Relaxed structures: HfRh5

Hydrostatic pressure was applied to HfRh5. The atoms and the lattice relaxed at each pressure.

HfRh5 (Cmmm), at 2 GPa, relaxed in r2SCAN (VASP):
{"group": "Cmmm", "cell": {"a": 3.855, "b": 11.711, "c": 3.859}, "sites": [["Hf", "2a", 0, 0, 0], ["Rh", "2c", 0, 0.5, 0.5], ["Rh", "4i", 0, 0.3326, 0], ["Rh", "4j", 0, 0.1712, 0.5]]}

HfRh5 (Cmmm), at 2 GPa, relaxed in PBEsol (VASP):
{"group": "Cmmm", "cell": {"a": 3.834, "b": 11.64, "c": 3.831}, "sites": [["Hf", "2a", 0, 0, 0], ["Rh", "2c", 0, 0.5, 0.5], ["Rh", "4i", 0, 0.3319, 0], ["Rh", "4j", 0, 0.1712, 0.5]]}

HfRh5 (Cmmm), at 4 GPa, relaxed in r2SCAN (VASP):
{"group": "Cmmm", "cell": {"a": 3.846, "b": 11.681, "c": 3.849}, "sites": [["Hf", "2a", 0, 0, 0], ["Rh", "2c", 0, 0.5, 0.5], ["Rh", "4i", 0, 0.3325, 0], ["Rh", "4j", 0, 0.1711, 0.5]]}

HfRh5 (Cmmm), at 4 GPa, relaxed in PBEsol (VASP):
{"group": "Cmmm", "cell": {"a": 3.825, "b": 11.611, "c": 3.822}, "sites": [["Hf", "2a", 0, 0, 0], ["Rh", "2c", 0, 0.5, 0.5], ["Rh", "4i", 0, 0.3319, 0], ["Rh", "4j", 0, 0.1711, 0.5]]}

HfRh5 (Cmmm), at 6 GPa, relaxed in r2SCAN (VASP):
{"group": "Cmmm", "cell": {"a": 3.837, "b": 11.652, "c": 3.84}, "sites": [["Hf", "2a", 0, 0, 0], ["Rh", "2c", 0, 0.5, 0.5], ["Rh", "4i", 0, 0.3325, 0], ["Rh", "4j", 0, 0.171, 0.5]]}

HfRh5 (Cmmm), at 6 GPa, relaxed in PBEsol (VASP):
{"group": "Cmmm", "cell": {"a": 3.816, "b": 11.583, "c": 3.813}, "sites": [["Hf", "2a", 0, 0, 0], ["Rh", "2c", 0, 0.5, 0.5], ["Rh", "4i", 0, 0.3319, 0], ["Rh", "4j", 0, 0.171, 0.5]]}

HfRh5 (Cmmm), at 8 GPa, relaxed in r2SCAN (VASP):
{"group": "Cmmm", "cell": {"a": 3.828, "b": 11.623, "c": 3.831}, "sites": [["Hf", "2a", 0, 0, 0], ["Rh", "2c", 0, 0.5, 0.5], ["Rh", "4i", 0, 0.3325, 0], ["Rh", "4j", 0, 0.171, 0.5]]}

HfRh5 (Cmmm), at 8 GPa, relaxed in PBEsol (VASP):
{"group": "Cmmm", "cell": {"a": 3.807, "b": 11.555, "c": 3.804}, "sites": [["Hf", "2a", 0, 0, 0], ["Rh", "2c", 0, 0.5, 0.5], ["Rh", "4i", 0, 0.3319, 0], ["Rh", "4j", 0, 0.171, 0.5]]}
